Relaxed structures: Pd9Cu2Zn

One point defect at a time was put into Pd9Cu2Zn: Pd vacancy (site 1 of 4); H interstitial. The perfect cell has 48 atoms. Its lattice was held, and the atoms relaxed.

Pd9Cu2Zn (P4/mmm), relaxed in r2SCAN:
{"group": "P4/mmm", "cell": {"a": 3.86, "c": 11.478}, "sites": [["Cu", "2h", 0.5, 0.5, 0.3342], ["Pd", "1a", 0, 0, 0], ["Pd", "2e", 0, 0.5, 0.5], ["Pd", "2g", 0, 0, 0.3345], ["Pd", "4i", 0, 0.5, 0.1684], ["Zn", "1c", 0.5, 0.5, 0]]}

Pd9Cu2Zn (P4/mmm), relaxed in PBEsol:
{"group": "P4/mmm", "cell": {"a": 3.825, "c": 11.434}, "sites": [["Cu", "2h", 0.5, 0.5, 0.3343], ["Pd", "1a", 0, 0, 0], ["Pd", "2e", 0, 0.5, 0.5], ["Pd", "2g", 0, 0, 0.3346], ["Pd", "4i", 0, 0.5, 0.1686], ["Zn", "1c", 0.5, 0.5, 0]]}

Pd9Cu2Zn (P4/mmm), relaxed in r2SCAN+rVV10:
{"group": "P4/mmm", "cell": {"a": 3.841, "c": 11.433}, "sites": [["Cu", "2h", 0.5, 0.5, 0.3342], ["Pd", "1a", 0, 0, 0], ["Pd", "2e", 0, 0.5, 0.5], ["Pd", "2g", 0, 0, 0.3345], ["Pd", "4i", 0, 0.5, 0.1684], ["Zn", "1c", 0.5, 0.5, 0]]}

A neutral Pd vacancy (site 1 of 4) in Pd9Cu2Zn (P4/mmm), 48-atom cell, relaxed in r2SCAN:
{"group": "I4/mmm", "cell": {"a": 7.72, "c": 22.956}, "sites": [["Cu", "16m", 0.2488, 0.2488, 0.1664], ["Pd", "2b", 0, 0, 0.5], ["Pd", "4c", 0, 0.5, 0], ["Pd", "4e", 0, 0, 0.1664], ["Pd", "4e", 0, 0, 0.3331], ["Pd", "8g", 0, 0.5, 0.1664], ["Pd", "16n", 0, 0.2448, 0.0811], ["Pd", "16n", 0, 0.2502, 0.2501], ["Pd", "16n", 0, 0.2513, 0.416], ["Zn", "8h", 0.2493, 0.2493, 0]]}

A neutral Pd vacancy (site 1 of 4) in Pd9Cu2Zn (P4/mmm), 48-atom cell, relaxed in PBEsol:
{"group": "I4/mmm", "cell": {"a": 7.651, "c": 22.867}, "sites": [["Cu", "16m", 0.249, 0.249, 0.1664], ["Pd", "2b", 0, 0, 0.5], ["Pd", "4c", 0, 0.5, 0], ["Pd", "4e", 0, 0, 0.1664], ["Pd", "4e", 0, 0, 0.333], ["Pd", "8g", 0, 0.5, 0.1665], ["Pd", "16n", 0, 0.2453, 0.0815], ["Pd", "16n", 0, 0.2502, 0.25], ["Pd", "16n", 0, 0.2511, 0.4159], ["Zn", "8h", 0.2488, 0.2488, 0]]}

A neutral Pd vacancy (site 1 of 4) in Pd9Cu2Zn (P4/mmm), 48-atom cell, relaxed in r2SCAN+rVV10:
{"group": "I4/mmm", "cell": {"a": 7.682, "c": 22.865}, "sites": [["Cu", "16m", 0.2487, 0.2487, 0.1664], ["Pd", "2b", 0, 0, 0.5], ["Pd", "4c", 0, 0.5, 0], ["Pd", "4e", 0, 0, 0.1664], ["Pd", "4e", 0, 0, 0.3331], ["Pd", "8g", 0, 0.5, 0.1664], ["Pd", "16n", 0, 0.2446, 0.081], ["Pd", "16n", 0, 0.2502, 0.2501], ["Pd", "16n", 0, 0.2513, 0.416], ["Zn", "8h", 0.2491, 0.2491, 0]]}

A neutral H interstitial in Pd9Cu2Zn (P4/mmm), 48-atom cell, relaxed in r2SCAN:
{"group": "I4mm", "cell": {"a": 7.72, "c": 22.956}, "sites": [["Cu", "8c", 0.2491, 0.2491, 0.3325], ["Cu", "8c", 0.25, 0.25, 0.6672], ["H", "2a", 0, 0, 0.9158], ["Pd", "2a", 0, 0, 0.0011], ["Pd", "2a", 0, 0, 0.1673], ["Pd", "2a", 0, 0, 0.3327], ["Pd", "2a", 0, 0, 0.5003], ["Pd", "2a", 0, 0, 0.6671], ["Pd", "2a", 0, 0, 0.8316], ["Pd", "4b", 0, 0.5, 0.0005], ["Pd", "4b", 0, 0.5, 0.1672], ["Pd", "4b", 0, 0.5, 0.3323], ["Pd", "8d", 0, 0.2496, 0.4159], ["Pd", "8d", 0, 0.2499, 0.2498], ["Pd", "8d", 0, 0.2499, 0.5844], ["Pd", "8d", 0, 0.2502, 0.0847], ["Pd", "8d", 0, 0.2503, 0.7495], ["Pd", "8d", 0, 0.2529, 0.9158], ["Zn", "8c", 0.2494, 0.2494, 0.5003]]}

A neutral H interstitial in Pd9Cu2Zn (P4/mmm), 48-atom cell, relaxed in PBEsol:
{"group": "I4mm", "cell": {"a": 7.651, "c": 22.867}, "sites": [["Cu", "8c", 0.2491, 0.2491, 0.3324], ["Cu", "8c", 0.25, 0.25, 0.6672], ["H", "2a", 0, 0, 0.9163], ["Pd", "2a", 0, 0, 0.0012], ["Pd", "2a", 0, 0, 0.1673], ["Pd", "2a", 0, 0, 0.3326], ["Pd", "2a", 0, 0, 0.5003], ["Pd", "2a", 0, 0, 0.6672], ["Pd", "2a", 0, 0, 0.8316], ["Pd", "4b", 0, 0.5, 0.0005], ["Pd", "4b", 0, 0.5, 0.1673], ["Pd", "4b", 0, 0.5, 0.3323], ["Pd", "8d", 0, 0.2494, 0.4157], ["Pd", "8d", 0, 0.2498, 0.2498], ["Pd", "8d", 0, 0.2499, 0.5845], ["Pd", "8d", 0, 0.2503, 0.0848], ["Pd", "8d", 0, 0.2503, 0.7496], ["Pd", "8d", 0, 0.2533, 0.9157], ["Zn", "8c", 0.2495, 0.2495, 0.5003]]}

A neutral H interstitial in Pd9Cu2Zn (P4/mmm), 48-atom cell, relaxed in r2SCAN+rVV10:
{"group": "I4mm", "cell": {"a": 7.682, "c": 22.865}, "sites": [["Cu", "8c", 0.2491, 0.2491, 0.3325], ["Cu", "8c", 0.25, 0.25, 0.6672], ["H", "2a", 0, 0, 0.9159], ["Pd", "2a", 0, 0, 0.0011], ["Pd", "2a", 0, 0, 0.1673], ["Pd", "2a", 0, 0, 0.3327], ["Pd", "2a", 0, 0, 0.5003], ["Pd", "2a", 0, 0, 0.6672], ["Pd", "2a", 0, 0, 0.8316], ["Pd", "4b", 0, 0.5, 0.0005], ["Pd", "4b", 0, 0.5, 0.1672], ["Pd", "4b", 0, 0.5, 0.3323], ["Pd", "8d", 0, 0.2495, 0.4159], ["Pd", "8d", 0, 0.2499, 0.2498], ["Pd", "8d", 0, 0.2499, 0.5844], ["Pd", "8d", 0, 0.2502, 0.0847], ["Pd", "8d", 0, 0.2503, 0.7495], ["Pd", "8d", 0, 0.2531, 0.9158], ["Zn", "8c", 0.2495, 0.2495, 0.5003]]}
